Ca3NiIn3Ge2 (P-62m)

The starting structure is a calculated one from the Alexandria database (agm002331520).

Method
Structure relaxed by r2SCAN in our DFT code. Relaxed separately: PBEsol (our DFT code) and the machine-learned potential PET-OMat-S.

Computing times, on virtual CPUs of a shared AMD EPYC server
Method | k-points | One run
r2SCAN (our DFT code) | 5×5×7 | 53 s on 1 CPU
r2SCAN (VASP) | 5×5×7 | not given
PBEsol (our DFT code) | 5×5×7 | 33 s on 1 CPU
r2SCAN+rVV10 (our DFT code) | 5×5×7 | 44 s on 1 CPU
HSE06 (our DFT code) | 5×5×7 | 2.2 min on 6 CPUs
PET-OMat-S | n/a | under 1 s on 1 CPU
PBEsol+DMFT (w2dynamics) | 8×6×6 | not given
One run is the wall time to compute the 9-atom cell from scratch, at fixed geometry with those k-points, plus any analysis of its bands, orbitals and charges, which differs between methods. DMFT's k-points and times are for primitive cells, which can have fewer atoms, and one run covers its bands and all the iterations of its loop.

The properties listed below are for a state with no moment on Ni. The density of states is a broadened average over interpolated bands, and can be 20% or more from the value at the Fermi level itself.

Structure
data_Ca3NiIn3Ge2
_symmetry_space_group_name_H-M 'P-62m'
_symmetry_Int_Tables_number 189
_cell_length_a 7.328
_cell_length_b 7.328
_cell_length_c 4.325
_cell_angle_alpha 90
_cell_angle_beta 90
_cell_angle_gamma 120
loop_
_atom_site_label
_atom_site_fract_x
_atom_site_fract_y
_atom_site_fract_z
Ca1 0 0.4135 0
Ni1 0 0 0
Ge1 0.3333 0.6667 0.5
In1 0 0.7601 0.5

Properties
Formation energy (eV/atom): r2SCAN gives −0.575, PBEsol gives −0.533, PET-OMat-S gives −0.485
Volume per atom (Å³): r2SCAN gives 22.34, PBEsol gives 21.76, PET-OMat-S gives 23.05
Bulk modulus (GPa): PBEsol gives 61, PET-OMat-S gives 50
Density of states at E_F (states/eV per atom): r2SCAN gives 0.26, PBEsol gives 0.28
Shear modulus (GPa): PBEsol gives 42, PET-OMat-S gives 31
Debye temperature from elasticity (K): PBEsol gives 321, PET-OMat-S gives 279
Highest phonon at Γ (cm⁻¹): PBEsol gives 208, PET-OMat-S gives 198

It has no band gap in r2SCAN. It has none in HSE06 either. Dynamical mean-field theory (PBEsol+DMFT in w2dynamics; U = 8.5 eV and J = 0.93 eV on Ni d) describes the paramagnet at 600 K. Such results depend on U and J. The paramagnet is a Fermi liquid. It has a mass enhancement of 1.1 and no large unscreened d moment.

Stability
At 0 K, PBEsol finds no imaginary vibration at the zone centre.